Relaxed structures: TiTaAl2

In TiTaAl2, every Al atom was replaced by Si or Cu. Each began in the structure of TiTaAl2, and the atoms and the lattice relaxed within its symmetry.

TiTaAl2 (P2/m), relaxed in PBEsol (VASP):
{"group": "P2/m", "cell": {"a": 5.009, "b": 2.824, "c": 5.045, "beta": 111.92}, "sites": [["Al", "1e", 0.5, 0.5, 0], ["Al", "1g", 0.5, 0, 0.5], ["Ta", "1f", 0, 0.5, 0.5], ["Ti", "1a", 0, 0, 0]]}

TiTaSi2 (P2/m), unstable to distortion according to a learned potential, relaxed in PBEsol (VASP):
{"group": "P2/m", "cell": {"a": 4.629, "b": 2.841, "c": 4.91, "beta": 110.98}, "sites": [["Si", "1e", 0.5, 0.5, 0], ["Si", "1g", 0.5, 0, 0.5], ["Ta", "1f", 0, 0.5, 0.5], ["Ti", "1a", 0, 0, 0]]}

TiTaCu2 (P2/m), unstable to distortion according to a learned potential, relaxed in PBEsol (VASP):
{"group": "P2/m", "cell": {"a": 4.66, "b": 2.707, "c": 4.822, "beta": 108.61}, "sites": [["Cu", "1f", 0, 0.5, 0.5], ["Cu", "1g", 0.5, 0, 0.5], ["Ta", "1e", 0.5, 0.5, 0], ["Ti", "1a", 0, 0, 0]]}

TiTaSi2 (P2/m), held on the lattice of TiTaAl2, relaxed in PBEsol (VASP):
{"group": "P2/m", "cell": {"a": 5.009, "b": 2.824, "c": 5.045, "beta": 111.92}, "sites": [["Si", "1e", 0.5, 0.5, 0], ["Si", "1g", 0.5, 0, 0.5], ["Ta", "1f", 0, 0.5, 0.5], ["Ti", "1a", 0, 0, 0]]}
